Relaxed structures: Ga4AlP5

Biaxial strain was applied to Ga4AlP5 in the (010) plane. Positive strain is tensile. Indices refer to the conventional cell of the ordered crystal (Imm2). On the cubic axes of the simpler crystal in which Al and Ga aren't told apart, (010) is of the type {110}. The atoms and the rest of the lattice relaxed, so that the only stress is the imposed one.

Ga4AlP5 (Imm2), -0.5% biaxial strain in the (010) plane, relaxed in PBE (VASP):
{"group": "Imm2", "cell": {"a": 3.875, "b": 19.515, "c": 5.476}, "sites": [["Al", "2b", 0, 0.5, 0.9999], ["Ga", "4d", 0, 0.1001, 0.9995], ["Ga", "4d", 0, 0.3, 0.9994], ["P", "2a", 0, 0, 0.7495], ["P", "4d", 0, 0.2, 0.7504], ["P", "4d", 0, 0.4001, 0.751]]}

Ga4AlP5 (Imm2), -1% biaxial strain in the (010) plane, relaxed in PBE (VASP):
{"group": "Imm2", "cell": {"a": 3.855, "b": 19.569, "c": 5.448}, "sites": [["Al", "2b", 0, 0.5, 0.9992], ["Ga", "4d", 0, 0.1001, 0.999], ["Ga", "4d", 0, 0.3, 0.9988], ["P", "2a", 0, 0, 0.7501], ["P", "4d", 0, 0.2, 0.7509], ["P", "4d", 0, 0.4001, 0.7516]]}

Ga4AlP5 (Imm2), -1.5% biaxial strain in the (010) plane, relaxed in PBE (VASP):
{"group": "Imm2", "cell": {"a": 3.836, "b": 19.627, "c": 5.421}, "sites": [["Al", "2b", 0, 0.5, 0.9986], ["Ga", "4d", 0, 0.1001, 0.9984], ["Ga", "4d", 0, 0.2999, 0.9983], ["P", "2a", 0, 0, 0.7507], ["P", "4d", 0, 0.2, 0.7515], ["P", "4d", 0, 0.4001, 0.7522]]}

Ga4AlP5 (Imm2), -1.5% biaxial strain in the (010) plane, other dimensions held, relaxed in PBE (VASP):
{"group": "Imm2", "cell": {"a": 3.836, "b": 19.463, "c": 5.421}, "sites": [["Al", "2b", 0, 0.5, 0.9992], ["Ga", "4d", 0, 0.1001, 0.9989], ["Ga", "4d", 0, 0.2999, 0.9988], ["P", "2a", 0, 0, 0.7502], ["P", "4d", 0, 0.2, 0.7509], ["P", "4d", 0, 0.4001, 0.7516]]}
